Computed properties of ZrTi3Pd4Sn4 (P-43m)

ZrTi3Pd4Sn4 was built from HfPdSn (F-43m) by replacing Hf by Ti, then replacing 25% of the Ti by Zr in an ordered pattern.

Method
The geometry is from r2SCAN (VASP, 450 eV cutoff) under symmetry constraints. Single-point runs followed with the hybrid r2SCANh (VASP). Values from PBEsol (VASP) follow a separate relaxation.

Computing times, on virtual CPUs of a shared server
Method | k-points | One run
r2SCAN (VASP) | 4×4×4 | not given
r2SCAN (GPAW) | 4×4×4 | 16 min on 8 CPUs
PBEsol (VASP) | 4×4×4 | not given
r2SCANh (VASP) | 2×2×2 | not given
One run is the wall time to compute the 12-atom cell from scratch, at fixed geometry with those k-points, plus any analysis of its bands, orbitals and charges, which differs between methods.

Structure
The crystal is cubic (P-43m). Its primitive cell in extended XYZ format, in Å:
12
Lattice="0 -6.2265 0 -6.2265 0 0 0 0 -6.2265" pbc="T T T"
Pd -4.648 -4.648 -4.648
Pd -1.578 -4.648 -1.578
Pd -4.648 -1.578 -1.578
Pd -1.578 -1.578 -4.648
Sn -3.113 -3.113 -3.113
Sn 0 -3.113 0
Sn -3.113 0 0
Sn 0 0 -3.113
Zr 0 0 0
Ti -3.113 0 -3.113
Ti 0 -3.113 -3.113
Ti -3.113 -3.113 0

Stability
At 0 K, PBEsol finds no imaginary vibration at the zone centre. Its r2SCAN energy of mixing from TiPdSn and ZrPdSn in the F-43m structure is +10 meV/atom.

Properties
Property | r2SCAN | r2SCANh | PBEsol
Band gap (eV) | 0.56 | 0.96 | 0.49
Formation energy (eV/atom) | −0.691 | n/a | −0.674
Volume per atom (Å³) | 20.12 | n/a | 19.66
Bulk modulus (GPa) | n/a | n/a | 133
Harmonic-mean electron mass (m_e) | 0.831 | n/a | 0.760
Harmonic-mean hole mass (m_e) | 0.78 | n/a | 0.84

In r2SCAN the gap is direct in this ordered cell; the valence edge is mainly Ti d; the conduction edge is mainly Ti d and Pd d.